Ta7V (R-3m)

Ta7V was derived from Ta7Mo (R-3m) by replacing Mo by V.

Method
r2SCAN: meta-GGA DFT (VASP), gave the structure
PBEsol: plane-wave DFT (VASP), relaxed for itself
SevenNet-l3i5: machine-learned potential, relaxed for itself

Computing times, on virtual CPUs of a shared Intel Xeon server
Method | k-points | One run
r2SCAN (VASP) | 9×9×9 | 4.5 min on 4 CPUs
PBEsol (VASP) | 9×9×9 | 3.4 min on 2 CPUs
revTPSS (VASP) | 9×9×9 | 9.6 min on 2 CPUs
MS-B86bl (VASP) | 9×9×9 | 3.2 min on 6 CPUs
SevenNet-l3i5 | n/a | under 1 s on 1 CPU
One run is the wall time to compute the 8-atom cell from scratch, at fixed geometry with those k-points, plus any analysis of its bands, orbitals and charges, which differs between methods.

The density of states is a broadened average over interpolated bands, and can be 20% or more from the value at the Fermi level itself.

Structure
The crystal is trigonal (R-3m). Its primitive cell in fractional coordinates:
a, b, c = 4.625, 4.625, 8.036 Å; α, β, γ = 106.72°, 106.72°, 60°
V 0.5 0.5 0.5
Ta 0 0 0
Ta 0.1276 0.1276 0.3828
Ta 0.8724 0.8724 0.6172
Ta 0.2503 0.2503 0.751
Ta 0.7497 0.7497 0.249
Ta 0.3776 0.3776 0.1327
Ta 0.6224 0.6224 0.8673

Stability
At 0 K, SevenNet-l3i5 finds no imaginary vibration in a supercell of 64 atoms. In r2SCAN it is unstable against its elements.

Properties
Property | r2SCAN | PBEsol | SevenNet-l3i5
Formation energy (eV/atom) | 0.034 | 0.032 | 0.035
Volume per atom (Å³) | 17.55 | 17.12 | 17.79
Bulk modulus (GPa) | n/a | n/a | 197
Density of states at E_F (states/eV per atom) | 1.38 | 1.38 | n/a

It has no band gap in r2SCAN, and the states at the Fermi level are mainly Ta d and V d.